Relaxed structures: Cd3ZnSe3Te

Hydrostatic pressure was applied to Cd3ZnSe3Te. The atoms and the lattice relaxed at each pressure.

Cd3ZnSe3Te (Cm), relaxed in r2SCAN0 (VASP):
{"group": "Cm", "cell": {"a": 15.987, "b": 4.299, "c": 7.472, "beta": 117.75}, "sites": [["Cd", "2a", 0.0072, 0.5, 0.1626], ["Cd", "2a", 0.2381, 0.5, 0.0686], ["Cd", "2a", 0.2565, 0, 0.5944], ["Se", "2a", 0.1754, 0, 0.8383], ["Se", "2a", 0.1927, 0.5, 0.3652], ["Se", "2a", 0.446, 0, 0.7664], ["Te", "2a", 0.4353, 0.5, 0.2808], ["Zn", "2a", 0.0006, 0, 0.6754]]}

Cd3ZnSe3Te (Cm), at 1.5 GPa, relaxed in HSE06 (our DFT code):
{"group": "Cm", "cell": {"a": 15.926, "b": 4.284, "c": 7.456, "beta": 117.77}, "sites": [["Cd", "2a", 0.0072, 0.5, 0.1623], ["Cd", "2a", 0.2381, 0.5, 0.0686], ["Cd", "2a", 0.2563, 0, 0.5944], ["Se", "2a", 0.1757, 0, 0.8383], ["Se", "2a", 0.1928, 0.5, 0.3649], ["Se", "2a", 0.4457, 0, 0.7666], ["Te", "2a", 0.4353, 0.5, 0.281], ["Zn", "2a", 0.0005, 0, 0.6756]]}

Cd3ZnSe3Te (Cm), at 1.5 GPa, relaxed in PBEsol (our DFT code):
{"group": "Cm", "cell": {"a": 15.768, "b": 4.238, "c": 7.368, "beta": 117.7}, "sites": [["Cd", "2a", 0.0078, 0.5, 0.1629], ["Cd", "2a", 0.2376, 0.5, 0.0678], ["Cd", "2a", 0.2574, 0, 0.5969], ["Se", "2a", 0.1746, 0, 0.8369], ["Se", "2a", 0.1934, 0.5, 0.3666], ["Se", "2a", 0.4463, 0, 0.7663], ["Te", "2a", 0.4347, 0.5, 0.2801], ["Zn", "2a", 0.4998, 0.5, 0.6743]]}

Cd3ZnSe3Te (Cm), at 1.5 GPa, relaxed in r2SCAN (our DFT code):
{"group": "Cm", "cell": {"a": 15.909, "b": 4.273, "c": 7.431, "beta": 117.75}, "sites": [["Cd", "2a", 0.0079, 0.5, 0.1626], ["Cd", "2a", 0.2374, 0.5, 0.0681], ["Cd", "2a", 0.2575, 0, 0.5976], ["Se", "2a", 0.1743, 0, 0.837], ["Se", "2a", 0.1934, 0.5, 0.367], ["Se", "2a", 0.4465, 0, 0.7659], ["Te", "2a", 0.4347, 0.5, 0.2798], ["Zn", "2a", 0.5, 0.5, 0.6737]]}

Cd3ZnSe3Te (Cm), at 1.5 GPa, relaxed in r2SCAN0 (VASP):
{"group": "Cm", "cell": {"a": 15.86, "b": 4.258, "c": 7.403, "beta": 117.72}, "sites": [["Cd", "2a", 0.0081, 0.5, 0.1636], ["Cd", "2a", 0.2378, 0.5, 0.0676], ["Cd", "2a", 0.2572, 0, 0.5966], ["Se", "2a", 0.1745, 0, 0.8369], ["Se", "2a", 0.1934, 0.5, 0.3662], ["Se", "2a", 0.4462, 0, 0.7666], ["Te", "2a", 0.4348, 0.5, 0.2799], ["Zn", "2a", 0.4997, 0.5, 0.6744]]}

Cd3ZnSe3Te (Cm), at 3 GPa, relaxed in HSE06 (our DFT code):
{"group": "Cm", "cell": {"a": 15.804, "b": 4.245, "c": 7.388, "beta": 117.74}, "sites": [["Cd", "2a", 0.008, 0.5, 0.1633], ["Cd", "2a", 0.2377, 0.5, 0.0676], ["Cd", "2a", 0.2572, 0, 0.5965], ["Se", "2a", 0.175, 0, 0.837], ["Se", "2a", 0.1934, 0.5, 0.3661], ["Se", "2a", 0.446, 0, 0.7669], ["Te", "2a", 0.4347, 0.5, 0.2798], ["Zn", "2a", 0.4998, 0.5, 0.6746]]}

Cd3ZnSe3Te (Cm), at 3 GPa, relaxed in PBEsol (our DFT code):
{"group": "Cm", "cell": {"a": 15.657, "b": 4.2, "c": 7.298, "beta": 117.66}, "sites": [["Cd", "2a", 0.009, 0.5, 0.1647], ["Cd", "2a", 0.2368, 0.5, 0.0663], ["Cd", "2a", 0.2586, 0, 0.5996], ["Se", "2a", 0.1736, 0, 0.835], ["Se", "2a", 0.1942, 0.5, 0.3682], ["Se", "2a", 0.4469, 0, 0.767], ["Te", "2a", 0.4338, 0.5, 0.2782], ["Zn", "2a", 0.4989, 0.5, 0.6727]]}

Cd3ZnSe3Te (Cm), at 3 GPa, relaxed in r2SCAN (our DFT code):
{"group": "Cm", "cell": {"a": 15.798, "b": 4.234, "c": 7.359, "beta": 117.72}, "sites": [["Cd", "2a", 0.009, 0.5, 0.164], ["Cd", "2a", 0.2367, 0.5, 0.0671], ["Cd", "2a", 0.2586, 0, 0.6005], ["Se", "2a", 0.1733, 0, 0.8355], ["Se", "2a", 0.1941, 0.5, 0.3688], ["Se", "2a", 0.4469, 0, 0.7661], ["Te", "2a", 0.4338, 0.5, 0.2777], ["Zn", "2a", 0.4991, 0.5, 0.672]]}

Cd3ZnSe3Te (Cm), at 3 GPa, relaxed in r2SCAN0 (VASP):
{"group": "Cm", "cell": {"a": 15.758, "b": 4.221, "c": 7.338, "beta": 117.69}, "sites": [["Cd", "2a", 0.0087, 0.5, 0.1643], ["Cd", "2a", 0.2372, 0.5, 0.0671], ["Cd", "2a", 0.2582, 0, 0.599], ["Se", "2a", 0.1738, 0, 0.8357], ["Se", "2a", 0.1937, 0.5, 0.3675], ["Se", "2a", 0.4466, 0, 0.7665], ["Te", "2a", 0.434, 0.5, 0.2783], ["Zn", "2a", 0.4994, 0.5, 0.6732]]}

Cd3ZnSe3Te (Cm), at 4.5 GPa, relaxed in HSE06 (our DFT code):
{"group": "Cm", "cell": {"a": 15.702, "b": 4.21, "c": 7.324, "beta": 117.72}, "sites": [["Cd", "2a", 0.009, 0.5, 0.1648], ["Cd", "2a", 0.237, 0.5, 0.0664], ["Cd", "2a", 0.2582, 0, 0.599], ["Se", "2a", 0.174, 0, 0.8354], ["Se", "2a", 0.1942, 0.5, 0.3676], ["Se", "2a", 0.4464, 0, 0.7673], ["Te", "2a", 0.4339, 0.5, 0.2781], ["Zn", "2a", 0.4989, 0.5, 0.6731]]}

Cd3ZnSe3Te (Cm), at 4.5 GPa, relaxed in PBEsol (our DFT code):
{"group": "Cm", "cell": {"a": 15.571, "b": 4.166, "c": 7.23, "beta": 117.65}, "sites": [["Cd", "2a", 0.0108, 0.5, 0.1679], ["Cd", "2a", 0.2357, 0.5, 0.0641], ["Cd", "2a", 0.2602, 0, 0.6034], ["Se", "2a", 0.172, 0, 0.8323], ["Se", "2a", 0.1955, 0.5, 0.3704], ["Se", "2a", 0.4476, 0, 0.7684], ["Te", "2a", 0.4325, 0.5, 0.275], ["Zn", "2a", 0.4975, 0.5, 0.6701]]}

Cd3ZnSe3Te (Cm), at 4.5 GPa, relaxed in r2SCAN (our DFT code):
{"group": "Cm", "cell": {"a": 15.69, "b": 4.2, "c": 7.29, "beta": 117.59}, "sites": [["Cd", "2a", 0.24, 0.5, 0.0842], ["Cd", "2a", 0.2642, 0, 0.5942], ["Cd", "2a", 0.4895, 0, 0.1452], ["Se", "2a", 0.0525, 0.5, 0.8716], ["Se", "2a", 0.3049, 0, 0.9808], ["Se", "2a", 0.328, 0.5, 0.4895], ["Te", "2a", 0.0673, 0, 0.4091], ["Zn", "2a", 0.002, 0, 0.6737]]}

Cd3ZnSe3Te (Cm), at 4.5 GPa, relaxed in r2SCAN0 (VASP):
{"group": "Cm", "cell": {"a": 15.661, "b": 4.191, "c": 7.27, "beta": 117.62}, "sites": [["Cd", "2a", 0.0099, 0.5, 0.8543], ["Cd", "2a", 0.2361, 0.5, 0.4055], ["Cd", "2a", 0.2597, 0, 0.9162], ["Se", "2a", 0.1728, 0, 0.5108], ["Se", "2a", 0.1946, 0.5, 0.0185], ["Se", "2a", 0.4472, 0, 0.1281], ["Te", "2a", 0.4329, 0.5, 0.5911], ["Zn", "2a", 0.4985, 0.5, 0.3271]]}
